Computed properties of GeTaCSn (Pmm2)

GeTaCSn was modelled from GeSiCSn (Pmm2; itself made from SiGe by substitution) by replacing Si by Ta.

Method
PBEsol: plane-wave DFT (GPAW), gave the structure
r2SCAN: meta-GGA DFT (VASP), at the PBEsol geometry

Computing times, on virtual CPUs of a shared server
Method | k-points | One run
PBEsol (GPAW) | 9×11×6 | 96 s on 2 CPUs
r2SCAN (VASP) | 9×11×6 | not given
One run is the wall time to compute the 4-atom cell from scratch, at fixed geometry with those k-points, plus any analysis of its bands, orbitals and charges, which differs between methods.

The cell's proportions changed by 48% as it relaxed. A machine-learned potential finds that this structure, once disturbed, distorts and gains at least 80 meV per atom. The density of states is a broadened average over interpolated bands, and can be 20% or more from the value at the Fermi level itself. The formation energy's elemental references include diamond-cubic C. The Fermi velocity is from interpolated bands, which at times puts it 10 to 20% too low.

Properties
Property | Method and value
Formation energy (eV/atom) | PBEsol gives 0.569
Volume per atom (Å³) | PBEsol gives 19.21
Density of states at E_F (states/eV per atom) | PBEsol gives 0.50, r2SCAN gives 0.45
Mean Fermi velocity (10⁵ m/s) | PBEsol gives 4.7, r2SCAN gives 5.2

It has no band gap in PBEsol. The machine-learned potential PET-MAD-S 1.6 has no result, as it relaxes the crystal to another structure.

Stability
In PBEsol it is unstable against its elements.

Structure
data_GeTaCSn
_symmetry_space_group_name_H-M 'Pmm2'
_symmetry_Int_Tables_number 25
_cell_length_a 3.238
_cell_length_b 3.721
_cell_length_c 6.377
_cell_angle_alpha 90
_cell_angle_beta 90
_cell_angle_gamma 90
loop_
_atom_site_label
_atom_site_fract_x
_atom_site_fract_y
_atom_site_fract_z
C1 0 0.5 0.7781
Ta1 0 0 0.9181
Ge1 0.5 0 0.2488
Sn1 0.5 0.5 0.555